Crystal record: Zr3NbTa2Au4 (Amm2)

This crystal was derived from Nb2VAu2 (I4/mmm) by replacing V by Ta, then replacing 75% of the Nb by Zr in an ordered pattern.

Method
The DFT code relaxed the cell in r2SCAN, with the DFT code's soft PAW datasets, plane waves to 500 eV, Gaussian smearing of 0.1 eV. A copy was also relaxed with the hybrid HSE06 and PBEsol.

Computing times, on virtual CPUs of a shared AMD EPYC server
Method | k-points | One run
r2SCAN | 7×7×7 | 2.4 min on 1 CPU
PBEsol | 7×7×7 | 1.7 min on 1 CPU
r2SCAN+SOC | 7×7×7 | 2.2 min on 4 CPUs
HSE06 | 7×7×7 | 89 s on 12 CPUs
HSE12 | 7×7×7 | 86 s on 12 CPUs
One run is the wall time to compute the 10-atom cell from scratch, at fixed geometry with those k-points, plus any analysis of its bands, orbitals and charges, which differs between methods.

HSE06 tends to make a metal's bands too wide and its moments too large, so a GGA is often nearer to measurement. The density of states is a broadened average over interpolated bands, and can be 20% or more from the value at the Fermi level itself.

Structure
{"space_group": "Amm2 (No. 38)", "abc_angstrom": [4.905, 4.905, 15.772], "angles": [90, 90, 90], "sites": [["Ta", "2a", 0, 0, 0.9962], ["Ta", "2b", 0.5, 0, 0.4967], ["Nb", "2b", 0.5, 0, 0.8995], ["Zr", "2a", 0, 0, 0.3931], ["Zr", "2b", 0.5, 0, 0.1045], ["Zr", "2a", 0, 0, 0.6062], ["Au", "2b", 0.5, 0, 0.7023], ["Au", "2a", 0, 0, 0.1993], ["Au", "2b", 0.5, 0, 0.3009], ["Au", "2a", 0, 0, 0.8013]]}

Properties
Formation energy (eV/atom): r2SCAN gives −0.334, HSE06 gives −0.315, PBEsol gives −0.329
Volume per atom (Å³): r2SCAN gives 18.97, HSE06 gives 18.90, PBEsol gives 18.45
Bulk modulus (GPa): PBEsol gives 166
Density of states within 0.4 eV of E_F (states/eV per atom): r2SCAN gives 0.78, HSE06 gives 0.62, PBEsol gives 0.82
Shear modulus (GPa): PBEsol gives 53

It has no band gap in r2SCAN, and the states at the Fermi level are mainly Zr d and Ta d. It has none in HSE06 or HSE12 either.

Stability
At 0 K, PBEsol finds no imaginary vibration at the zone centre.